Relaxed structures: TiSiC2

In TiSiC2, every Ti atom was replaced by V, Zr or Hf. Each began in the structure of TiSiC2, and the atoms and the lattice relaxed within its symmetry.

VSiC2 (P3m1), relaxed in PBE:
{"group": "P3m1", "cell": {"a": 3.127, "c": 10.427}, "sites": [["C", "1a", 0, 0, 0.2603], ["C", "1b", "1/3", "2/3", 0.7413], ["C", "1c", "2/3", "1/3", 0.0001], ["C", "1c", "2/3", "1/3", 0.5006], ["Si", "1a", 0, 0, 0.4418], ["Si", "1c", "2/3", "1/3", 0.6862], ["V", "1b", "1/3", "2/3", 0.9353], ["V", "1c", "2/3", "1/3", 0.1865]]}

HfSiC2 (P3m1), held on the lattice of TiSiC2, relaxed in PBE:
{"group": "P3m1", "cell": {"a": 3.212, "c": 10.594}, "sites": [["C", "1a", 0, 0, 0.2803], ["C", "1b", "1/3", "2/3", 0.7209], ["C", "1c", "2/3", "1/3", 0.0023], ["C", "1c", "2/3", "1/3", 0.4995], ["Hf", "1b", "1/3", "2/3", 0.9236], ["Hf", "1c", "2/3", "1/3", 0.2005], ["Si", "1a", 0, 0, 0.4498], ["Si", "1c", "2/3", "1/3", 0.6752]]}

HfSiC2 (P3m1), held on the lattice of TiSiC2, relaxed in r2SCAN:
{"group": "P3m1", "cell": {"a": 3.201, "c": 10.548}, "sites": [["C", "1a", 0, 0, 0.2798], ["C", "1b", "1/3", "2/3", 0.7213], ["C", "1c", "2/3", "1/3", 0.0025], ["C", "1c", "2/3", "1/3", 0.4993], ["Hf", "1b", "1/3", "2/3", 0.9241], ["Hf", "1c", "2/3", "1/3", 0.2011], ["Si", "1a", 0, 0, 0.4491], ["Si", "1c", "2/3", "1/3", 0.6748]]}
